Computed properties of Mn6CdGaC2 (P4/mmm)

This crystal was built from Mn6InGaC2 (P4/mmm; itself made from Mn3GaC by substitution) by replacing In by Cd.

VASP relaxed the cell in PBE, with PBE PAW potentials (C, Mn_pv, Ga_d, Cd), a 520 eV cutoff, Gaussian smearing of 0.1 eV. That geometry also served for r2SCAN (VASP). A copy was also relaxed with the machine-learned potential SevenNet-0.

Computing times, on virtual CPUs of a shared server
Method | k-points | One run
PBE (VASP) | 8×8×4 | 4.5 min on 8 CPUs
r2SCAN (VASP) | 8×8×4 | 3.9 min on 12 CPUs
SevenNet-0 | n/a | under 1 s on 1 CPU
One run is the wall time to compute the 10-atom cell from scratch, at fixed geometry with those k-points, plus any analysis of its bands, orbitals and charges, which differs between methods.

The density of states is a broadened average over interpolated bands, and can be 20% or more from the value at the Fermi level itself. The formation energy's elemental references include diamond-cubic C and antiferromagnetic fcc Mn. The spins were started parallel, and another order may lie lower.

{"space_group": "P4/mmm (No. 123)", "abc_angstrom": [3.875, 3.875, 7.836], "angles": [90, 90, 90], "sites": [["C", "2h", 0.5, 0.5, 0.2499], ["Mn", "1c", 0.5, 0.5, 0], ["Mn", "4i", 0, 0.5, 0.2741], ["Mn", "1d", 0.5, 0.5, 0.5], ["Ga", "1b", 0, 0, 0.5], ["Cd", "1a", 0, 0, 0]]}

Property | Method and value
Formation energy (eV/atom) | PBE gives −0.073, SevenNet-0 gives −0.074
Spin moment per atom (μB) | PBE gives 1.11, r2SCAN gives 1.78
Volume per atom (Å³) | PBE gives 11.76, SevenNet-0 gives 11.85
Bulk modulus (GPa) | SevenNet-0 gives 125
Density of states at E_F (states/eV per atom) | PBE gives 0.82, r2SCAN gives 0.56

It has no band gap in PBE, and the states at the Fermi level are mainly Mn d.

At 0 K, SevenNet-0 finds it unstable, with imaginary vibration in a supercell of 40 atoms (down to 50i cm⁻¹).